PbGe11O16 (C222)

This crystal was derived from Pb3O4 (Pbam) by replacing 91.7% of the Pb by Ge in an ordered pattern.

Method
VASP relaxed the cell in r2SCAN, with PBE PAW potentials (O, Ge_d, Pb_d), a 520 eV cutoff, Gaussian smearing of 0.02 eV. That geometry also served for the hybrid HSE06 (VASP). A copy was also relaxed with PBEsol (GPAW).

Computing times, on virtual CPUs of a shared Intel Xeon server
Method | k-points | One run
r2SCAN (VASP) | 3×3×3 | not given
PBEsol (GPAW) | 3×3×3 | 4.5 min on 4 CPUs
HSE06 (VASP) | 2×2×2 | not given
One run is the wall time to compute the 28-atom cell from scratch, at fixed geometry with those k-points, plus any analysis of its bands, orbitals and charges, which differs between methods.

Spin-orbit coupling is left out of the properties listed below, though the crystal holds Pb.

Properties
Property | Method and value
Band gap (eV) | r2SCAN gives 1.10, HSE06 gives 1.75, PBEsol gives 0.92
Formation energy (eV/atom) | r2SCAN gives −1.378, PBEsol gives −1.338
Volume per atom (Å³) | r2SCAN gives 13.82, PBEsol gives 13.75
Harmonic-mean electron mass (m_e) | r2SCAN gives 0.565, PBEsol gives 0.474
Harmonic-mean hole mass (m_e) | r2SCAN gives 1.10, PBEsol gives 1.01

In r2SCAN the gap is indirect; the valence edge is mainly O p and Ge s; the conduction edge is mainly O p and Pb s. In VASP, PBEsol gives a band gap of 0.83 eV (while in GPAW it gives 0.92 eV).

Stability
Its r2SCAN energy of mixing from Pb3O4 and Ge3O4 in the P42/mbc structure is +99 meV/atom.

Structure
The crystal is orthorhombic, C222 (No. 21), with a = 11.437 Å, b = 11.592 Å, c = 5.837 Å. Its sites are O 8l (0.0090, 0.1082, 0.748), 8l (0.3798, 0.0115, 0.277), 4e (0.1665, 0, 0), 4f (0.1647, 0, 1/2), 4h (0, 0.3305, 1/2), 4g (0, 0.3122, 0); Ge 2a (0, 0, 0), 2d (0, 0, 1/2), 2c (0, 1/2, 1/2), 8l (0.0899, 0.2522, 0.257), 8l (0.2361, 0.0903, 0.744); Pb 2b (0, 1/2, 0). Pb has 6 O at 2.13 to 2.18 Å.